Magnetic moments of Y3Fe4Al7 (Immm)

The starting structure is that of Sm3Al11 (Immm), with the Al on one of its sites replaced by Fe, and Sm replaced by Y.

VASP relaxed the atoms and the lattice in PBE, with PBE PAW potentials (Al, Fe_pv, Y_sv), a 520 eV cutoff, Gaussian smearing of 0.1 eV and 7×7×7 k-points along the computed cell's own vectors. The spins are collinear and spin–orbit coupling is left out, so no moment has an orbital part. An atom's moment is the part within a sphere round it, so the atoms' moments needn't add up to the cell's.

Computing times, on virtual CPUs of a shared server
Method | k-points | Work | Runs | Total CPU time
PBE (VASP) | 7×7×7 | 1 cell of 14 atoms, relaxed | 7 | 13 h
A total includes any relaxation, mostly from another method's geometry, and further runs for band edges, spin states, other properties or references, whose cells and meshes can differ.

The PBE formation energy is against the pure elements, each relaxed by the same method, and has no fitted corrections. In a test on known compounds, such values lay typically 0.05 eV per atom from measured enthalpies, and over 0.18 in one case of ten. It doesn't show whether the crystal is stable against other compounds.

Property | Method and value
Net spin moment of the 14-atom cell | PBE gives 0.00 μB
Formation energy | PBE gives −0.338 eV/atom
Volume | PBE gives 17.08 Å³ per atom

In PBE the state given has no atom with a moment of 0.1 μB or more, and no gap or one of under 0.1 eV. Its spins started with sizes of 3 μB on Fe. The crystal was first relaxed from a start with parallel spins, and two other patterns of signs were then tried at that geometry. Both ended with much the same moments as the first. An order that wasn't tried may lie lower. The relaxation kept the symmetry of the atoms and their starting spins. Any distortions of under 0.02 Å were then averaged out.

The crystal is orthorhombic (Immm). Its 14-atom cell in POSCAR format:
Y3Fe4Al7
1.0
4.0952 0 0
-2.0476 4.7416 6.1569
2.0476 -4.7416 6.1569
Al Fe Y
7 4 3
Direct
0.5 0.5 0.5
0.7728 0.2728 0.7272
0.2272 0.7272 0.2728
0.7385 0.9012 0.4243
0.2615 0.0988 0.5757
0.2615 0.4243 0.9012
0.7385 0.5757 0.0988
0.6132 0.9548 0.7284
0.3868 0.0452 0.2716
0.3868 0.7284 0.9548
0.6132 0.2716 0.0452
0 0 0
0 0.3079 0.3079
0 0.6921 0.6921

Spin moments in μB, in the same order of atoms:
PBE: 0.00 0.00 0.00 0.00 0.00 0.00 0.00 0.00 0.00 0.00 0.00 0.00 0.00 0.00